Trigonal CaOsF6 from first principles

This crystal was modelled from BaOsF6 (R-3m) by replacing Ba by Ca.

PBEsol: plane-wave DFT (our DFT code), gave the structure
PBEsol+SOC: plane-wave DFT (VASP), at the PBEsol geometry
SevenNet-0: machine-learned potential, relaxed for itself

Computing times, on virtual CPUs of a shared AMD EPYC server
Method | k-points | One run
PBEsol (our DFT code) | 8×8×8 | 40 s on 1 CPU
PBEsol+SOC (VASP) | 8×8×8 | not given
r2SCAN (our DFT code) | 8×8×8 | 34 s on 1 CPU
SCAN+rVV10 (VASP) | 8×8×8 | not given
HSE06 (our DFT code) | 8×8×8 | 53 s on 8 CPUs
SevenNet-0 | n/a | under 1 s on 1 CPU
One run is the wall time to compute the 8-atom cell from scratch, at fixed geometry with those k-points, plus any analysis of its bands, orbitals and charges, which differs between methods.

A machine-learned potential finds that this structure, once disturbed, distorts and gains at least 117 meV per atom. The density of states is a broadened average over interpolated bands, and can be 20% or more from the value at the Fermi level itself. Bulk CaOsF6 was computed with parallel spins. At its relaxed geometry under PBEsol, the lower of two antiparallel starts ends within 15 meV per magnetic atom, so the true order is left open. A review of the runs doubts the density of states, as the average over energy may be far from the value at the Fermi level itself, and can even change the other way.

{"space_group": "R-3m (No. 166, hexagonal axes)", "abc_angstrom": [7.017, 7.017, 7.019], "angles": [90, 90, 120], "sites": [["F", "18h", 0.4212, 0.2106, 0.0098], ["Ca", "3a", 0, 0, 0], ["Os", "3b", 0, 0, 0.5]]}

Band gap (eV): PBEsol gives 0.00, PBEsol+SOC gives 0.37
Formation energy (eV/atom): PBEsol gives −2.382, SevenNet-0 gives −2.385
Spin moment per atom (μB): PBEsol gives 0.25, PBEsol+SOC gives 0.18
Volume per atom (Å³): PBEsol gives 12.47, SevenNet-0 gives 13.39
Density of states at E_F (states/eV per atom): PBEsol gives 0.88

It has no band gap in PBEsol, and the states at the Fermi level are mainly Os d and F p. SCAN+rVV10 typically makes a semiconductor's gap 0.8 eV too narrow. SCAN+rVV10 in the program VASP disagrees on the band gap, giving 0.70 eV. Local-orbital PBEsol in the program CP2K has no result, as it didn't converge within the allowed steps.

At 0 K, PBEsol finds it unstable against strain.